Relaxed structures: RbKNb2O6

A uniaxial stress strained RbKNb2O6 along [001]. Positive strain is tensile. The atoms and the rest of the lattice relaxed, so that the only stress is the imposed one.

RbKNb2O6 (P4/mmm), unstable to distortion according to a learned potential, relaxed in PBEsol:
{"group": "P4/mmm", "cell": {"a": 5.666, "c": 4.006}, "sites": [["K", "1a", 0, 0, 0], ["Nb", "2e", 0, 0.5, 0.5], ["O", "2f", 0, 0.5, 0], ["O", "4k", 0.248, 0.248, 0.5], ["Rb", "1c", 0.5, 0.5, 0]]}

RbKNb2O6 (P4/mmm), -1.6% uniaxial strain along [001], relaxed in r2SCAN:
{"group": "P4/mmm", "cell": {"a": 5.699, "c": 3.953}, "sites": [["K", "1a", 0, 0, 0], ["Nb", "2e", 0, 0.5, 0.5], ["O", "2f", 0, 0.5, 0], ["O", "4k", 0.2477, 0.2477, 0.5], ["Rb", "1c", 0.5, 0.5, 0]]}

RbKNb2O6 (P4/mmm), -1.6% uniaxial strain along [001], relaxed in PBEsol:
{"group": "P4/mmm", "cell": {"a": 5.682, "c": 3.942}, "sites": [["K", "1a", 0, 0, 0], ["Nb", "2e", 0, 0.5, 0.5], ["O", "2f", 0, 0.5, 0], ["O", "4k", 0.2479, 0.2479, 0.5], ["Rb", "1c", 0.5, 0.5, 0]]}

RbKNb2O6 (P4/mmm), -0.8% uniaxial strain along [001], relaxed in r2SCAN:
{"group": "P4/mmm", "cell": {"a": 5.691, "c": 3.986}, "sites": [["K", "1a", 0, 0, 0], ["Nb", "2e", 0, 0.5, 0.5], ["O", "2f", 0, 0.5, 0], ["O", "4k", 0.2478, 0.2478, 0.5], ["Rb", "1c", 0.5, 0.5, 0]]}

RbKNb2O6 (P4/mmm), -0.8% uniaxial strain along [001], relaxed in PBEsol:
{"group": "P4/mmm", "cell": {"a": 5.674, "c": 3.974}, "sites": [["K", "1a", 0, 0, 0], ["Nb", "2e", 0, 0.5, 0.5], ["O", "2f", 0, 0.5, 0], ["O", "4k", 0.248, 0.248, 0.5], ["Rb", "1c", 0.5, 0.5, 0]]}

RbKNb2O6 (P4/mmm), +0.8% uniaxial strain along [001], relaxed in r2SCAN:
{"group": "P4/mmm", "cell": {"a": 5.676, "c": 4.05}, "sites": [["K", "1a", 0, 0, 0], ["Nb", "2e", 0, 0.5, 0.5], ["O", "2f", 0, 0.5, 0], ["O", "4k", 0.248, 0.248, 0.5], ["Rb", "1c", 0.5, 0.5, 0]]}

RbKNb2O6 (P4/mmm), +0.8% uniaxial strain along [001], relaxed in PBEsol:
{"group": "P4/mmm", "cell": {"a": 5.659, "c": 4.038}, "sites": [["K", "1a", 0, 0, 0], ["Nb", "2e", 0, 0.5, 0.5], ["O", "2f", 0, 0.5, 0], ["O", "4k", 0.2481, 0.2481, 0.5], ["Rb", "1c", 0.5, 0.5, 0]]}

RbKNb2O6 (P4/mmm), +1.6% uniaxial strain along [001], relaxed in r2SCAN:
{"group": "P4/mmm", "cell": {"a": 5.668, "c": 4.082}, "sites": [["K", "1a", 0, 0, 0], ["Nb", "2e", 0, 0.5, 0.5], ["O", "2f", 0, 0.5, 0], ["O", "4k", 0.248, 0.248, 0.5], ["Rb", "1c", 0.5, 0.5, 0]]}

RbKNb2O6 (P4/mmm), +1.6% uniaxial strain along [001], relaxed in PBEsol:
{"group": "P4/mmm", "cell": {"a": 5.652, "c": 4.07}, "sites": [["K", "1a", 0, 0, 0], ["Nb", "2e", 0, 0.5, 0.5], ["O", "2f", 0, 0.5, 0], ["O", "4k", 0.2482, 0.2482, 0.5], ["Rb", "1c", 0.5, 0.5, 0]]}

RbKNb2O6 (P4/mmm), +1.6% uniaxial strain along [001], other dimensions held, relaxed in r2SCAN:
{"group": "P4/mmm", "cell": {"a": 5.683, "c": 4.082}, "sites": [["K", "1a", 0, 0, 0], ["Nb", "2e", 0, 0.5, 0.5], ["O", "2f", 0, 0.5, 0], ["O", "4k", 0.2481, 0.2481, 0.5], ["Rb", "1c", 0.5, 0.5, 0]]}

RbKNb2O6 (P4/mmm), +1.6% uniaxial strain along [001], other dimensions held, relaxed in PBEsol:
{"group": "P4/mmm", "cell": {"a": 5.666, "c": 4.07}, "sites": [["K", "1a", 0, 0, 0], ["Nb", "2e", 0, 0.5, 0.5], ["O", "2f", 0, 0.5, 0], ["O", "4k", 0.2482, 0.2482, 0.5], ["Rb", "1c", 0.5, 0.5, 0]]}
